Crystal record: ZrTaSeTe3 (P3m1)

The starting structure is that of ZrTaTe4 (P-3m1), with 1/4 of the Te replaced by Se in one ordered arrangement.

Method
Structure relaxed by rev-vdW-DF2 in the program VASP. Also run on that structure: the hybrid HSE06+D3(BJ) (VASP). Relaxed separately: r2SCAN+D3(BJ) (GPAW).

Computing times, on virtual CPUs of a shared Intel Xeon server
Method | k-points | One run
rev-vdW-DF2 (VASP) | 11×11×3 | not given
r2SCAN+D3(BJ) (GPAW) | 11×11×3 | 1.8 min on 8 CPUs
r2SCAN-L (VASP) | 11×11×3 | not given
TM (VASP) | 11×11×3 | not given
HSE06+D3(BJ) (VASP) | 12×12×4 | not given
One run is the wall time to compute the 6-atom cell from scratch, at fixed geometry with those k-points, plus any analysis of its bands, orbitals and charges, which differs between methods. HSE06+D3(BJ) (VASP) takes its exact exchange from every second k-point along each axis.

HSE06+D3(BJ) tends to make a metal's bands too wide and its moments too large, so a GGA is often nearer to measurement. The density of states is a broadened average over interpolated bands, and can be 20% or more from the value at the Fermi level itself.

Properties
Formation energy (eV/atom): rev-vdW-DF2 gives −0.711, r2SCAN+D3(BJ) gives −0.853
Volume per atom (Å³): rev-vdW-DF2 gives 26.98, r2SCAN+D3(BJ) gives 27.39
Density of states at E_F (states/eV per atom): rev-vdW-DF2 gives 0.54, HSE06+D3(BJ) gives 0.39, r2SCAN+D3(BJ) gives 0.48

It has no band gap in rev-vdW-DF2, and the states at the Fermi level are mainly Ta d and Zr d. It has none in HSE06+D3(BJ) either.

Structure
data_ZrTaSeTe3
_symmetry_space_group_name_H-M 'P3m1'
_symmetry_Int_Tables_number 156
_cell_length_a 3.757
_cell_length_b 3.757
_cell_length_c 13.242
_cell_angle_alpha 90
_cell_angle_beta 90
_cell_angle_gamma 120
loop_
_atom_site_label
_atom_site_fract_x
_atom_site_fract_y
_atom_site_fract_z
Se1 0.6667 0.3333 0.6324
Zr1 0 0 0.5139
Te1 0.3333 0.6667 0.8596
Te2 0.3333 0.6667 0.3684
Te3 0.6667 0.3333 0.1304
Ta1 0 0 0.9953